Y2CoCrO6 (R-3)

This crystal was built from La2CoCrO6 (R-3) by replacing La by Y.

The geometry is from PBEsol (420 eV cutoff) under symmetry constraints. Values from the hybrid HSE06 and the machine-learned potential SevenNet-l3i5 follow a separate relaxation.

Computing times, on virtual CPUs of a shared Intel Xeon server
Method | k-points | One run
PBEsol | 7×7×7 | 1.7 min on 2 CPUs
r2SCAN | 7×7×7 | 2 min on 2 CPUs
HSE06 | 7×7×7 | 3.3 min on 16 CPUs
SevenNet-l3i5 | n/a | 1 s on 1 CPU
One run is the wall time to compute the 10-atom cell from scratch, at fixed geometry with those k-points, plus any analysis of its bands, orbitals and charges, which differs between methods.

Bulk Y2CoCrO6 was computed with parallel spins. At its relaxed geometry under PBEsol, the lower of two antiparallel starts ends within 15 meV per magnetic atom, so the true order is left open.

{"space_group": "R-3 (No. 148, hexagonal axes)", "abc_angstrom": [5.366, 5.366, 12.371], "angles": [90, 90, 120], "sites": [["O", "18f", 0.075, 0.3278, 0.0835], ["Cr", "3b", 0, 0, 0.5], ["Co", "3a", 0, 0, 0], ["Y", "6c", 0, 0, 0.2456]]}

Property | Method and value
Band gap (eV) | PBEsol gives 0.50, HSE06 gives 3.37
Formation energy (eV/atom) | PBEsol gives −2.583, HSE06 gives −2.773
Spin moment per atom (μB) | PBEsol gives 0.30, HSE06 gives 0.30
Volume per atom (Å³) | PBEsol gives 10.28, HSE06 gives 10.44, SevenNet-l3i5 gives 11.41
Bulk modulus (GPa) | PBEsol gives 209

In PBEsol the valence edge is mainly Cr d, Co d and O p; the conduction edge is mainly Co d and Cr d. r2SCAN in a DFT program disagrees on the spin moment per atom, giving 0.67 μB. PBEsol+DMFT in the program w2dynamics has no result, as its moments came out too far above those with which the cell was relaxed.

A sample of this composition has been made, with a cell that fits Pnma (Islam et al., 2025).

At 0 K, SevenNet-l3i5 finds it unstable, with imaginary vibration at the zone centre (down to 94i cm⁻¹).